Relaxed structures: MoSeTe

In MoSeTe, every Mo atom was replaced by Ti, W or Re. Each began in the structure of MoSeTe, and the atoms and the lattice relaxed within its symmetry.

TiSeTe (P63mc), relaxed in PBE+D3(BJ) (VASP) (doubtful):
{"group": "P6_3mc", "cell": {"a": 3.554, "c": 13.027}, "sites": [["Se", "2b", "1/3", "2/3", 0.625], ["Te", "2b", "1/3", "2/3", 0.8857], ["Ti", "2b", "1/3", "2/3", 0.2393]]}

TiSeTe (P63mc), held on the lattice of MoSeTe, relaxed in PBE+D3(BJ) (VASP):
{"group": "P6_3mc", "cell": {"a": 3.386, "c": 13.17}, "sites": [["Se", "2b", "1/3", "2/3", 0.6211], ["Te", "2b", "1/3", "2/3", 0.8896], ["Ti", "2b", "1/3", "2/3", 0.2393]]}
